Relaxed structures: TaSi3C2Ge2

In TaSi3C2Ge2, every Ta atom was replaced by Nb or Hf. Each began in the structure of TaSi3C2Ge2, and the atoms and the lattice relaxed within its symmetry.

TaSi3C2Ge2 (P-4m2), unstable to distortion according to a learned potential, relaxed in PBEsol (VASP):
{"group": "P-4m2", "cell": {"a": 3.031, "c": 12.568}, "sites": [["C", "2g", 0, 0.5, 0.412], ["Ge", "2g", 0, 0.5, 0.8263], ["Si", "1c", 0.5, 0.5, 0.5], ["Si", "2e", 0, 0, 0.3254], ["Ta", "1b", 0.5, 0.5, 0]]}

TaSi3C2Ge2 (P-4m2), unstable to distortion according to a learned potential, relaxed in WC (GPAW):
{"group": "P-4m2", "cell": {"a": 3.039, "c": 12.591}, "sites": [["C", "2g", 0, 0.5, 0.4121], ["Ge", "2g", 0, 0.5, 0.8265], ["Si", "1c", 0.5, 0.5, 0.5], ["Si", "2e", 0, 0, 0.3255], ["Ta", "1b", 0.5, 0.5, 0]]}

TaSi3C2Ge2 (P-4m2), unstable to distortion according to a learned potential, relaxed in OFR2 (VASP):
{"group": "P-4m2", "cell": {"a": 3.055, "c": 12.469}, "sites": [["C", "2g", 0, 0.5, 0.4115], ["Ge", "2g", 0, 0.5, 0.8254], ["Si", "1c", 0.5, 0.5, 0.5], ["Si", "2e", 0, 0, 0.3237], ["Ta", "1b", 0.5, 0.5, 0]]}

TaSi3C2Ge2 (P-4m2), unstable to distortion according to a learned potential, relaxed in vdW-DF2 (SIESTA):
{"group": "P-4m2", "cell": {"a": 3.177, "c": 12.769}, "sites": [["C", "2g", 0, 0.5, 0.4125], ["Ge", "2g", 0, 0.5, 0.8247], ["Si", "1c", 0.5, 0.5, 0.5], ["Si", "2e", 0, 0, 0.325], ["Ta", "1b", 0.5, 0.5, 0]]}

NbSi3C2Ge2 (P-4m2), unstable to distortion according to a learned potential, relaxed in PBEsol (VASP):
{"group": "P-4m2", "cell": {"a": 3.031, "c": 12.592}, "sites": [["C", "2g", 0, 0.5, 0.4122], ["Ge", "2g", 0, 0.5, 0.8265], ["Nb", "1b", 0.5, 0.5, 0], ["Si", "1c", 0.5, 0.5, 0.5], ["Si", "2e", 0, 0, 0.3258]]}

NbSi3C2Ge2 (P-4m2), unstable to distortion according to a learned potential, relaxed in WC (GPAW):
{"group": "P-4m2", "cell": {"a": 3.038, "c": 12.61}, "sites": [["C", "2g", 0, 0.5, 0.4122], ["Ge", "2g", 0, 0.5, 0.827], ["Nb", "1b", 0.5, 0.5, 0], ["Si", "1c", 0.5, 0.5, 0.5], ["Si", "2e", 0, 0, 0.3258]]}

NbSi3C2Ge2 (P-4m2), unstable to distortion according to a learned potential, relaxed in OFR2 (VASP):
{"group": "P-4m2", "cell": {"a": 3.053, "c": 12.511}, "sites": [["C", "2g", 0, 0.5, 0.4117], ["Ge", "2g", 0, 0.5, 0.8258], ["Nb", "1b", 0.5, 0.5, 0], ["Si", "1c", 0.5, 0.5, 0.5], ["Si", "2e", 0, 0, 0.3242]]}

NbSi3C2Ge2 (P-4m2), unstable to distortion according to a learned potential, relaxed in vdW-DF2 (SIESTA):
{"group": "P-4m2", "cell": {"a": 3.183, "c": 12.823}, "sites": [["C", "2g", 0, 0.5, 0.413], ["Ge", "2g", 0, 0.5, 0.8243], ["Nb", "1b", 0.5, 0.5, 0], ["Si", "1c", 0.5, 0.5, 0.5], ["Si", "2e", 0, 0, 0.3258]]}

HfSi3C2Ge2 (P-4m2), unstable to distortion according to a learned potential, relaxed in PBEsol (VASP):
{"group": "P-4m2", "cell": {"a": 3.068, "c": 12.705}, "sites": [["C", "2g", 0, 0.5, 0.4138], ["Ge", "2g", 0, 0.5, 0.821], ["Hf", "1b", 0.5, 0.5, 0], ["Si", "1c", 0.5, 0.5, 0.5], ["Si", "2e", 0, 0, 0.3279]]}

HfSi3C2Ge2 (P-4m2), unstable to distortion according to a learned potential, relaxed in WC (GPAW):
{"group": "P-4m2", "cell": {"a": 3.076, "c": 12.738}, "sites": [["C", "2g", 0, 0.5, 0.4139], ["Ge", "2g", 0, 0.5, 0.821], ["Hf", "1b", 0.5, 0.5, 0], ["Si", "1c", 0.5, 0.5, 0.5], ["Si", "2e", 0, 0, 0.3281]]}

HfSi3C2Ge2 (P-4m2), unstable to distortion according to a learned potential, relaxed in OFR2 (VASP):
{"group": "P-4m2", "cell": {"a": 3.093, "c": 12.614}, "sites": [["C", "2g", 0, 0.5, 0.4135], ["Ge", "2g", 0, 0.5, 0.8201], ["Hf", "1b", 0.5, 0.5, 0], ["Si", "1c", 0.5, 0.5, 0.5], ["Si", "2e", 0, 0, 0.3268]]}

HfSi3C2Ge2 (P-4m2), unstable to distortion according to a learned potential, relaxed in vdW-DF2 (SIESTA):
{"group": "P-4m2", "cell": {"a": 3.208, "c": 12.982}, "sites": [["C", "2g", 0, 0.5, 0.4146], ["Ge", "2g", 0, 0.5, 0.8185], ["Hf", "1b", 0.5, 0.5, 0], ["Si", "1c", 0.5, 0.5, 0.5], ["Si", "2e", 0, 0, 0.3285]]}
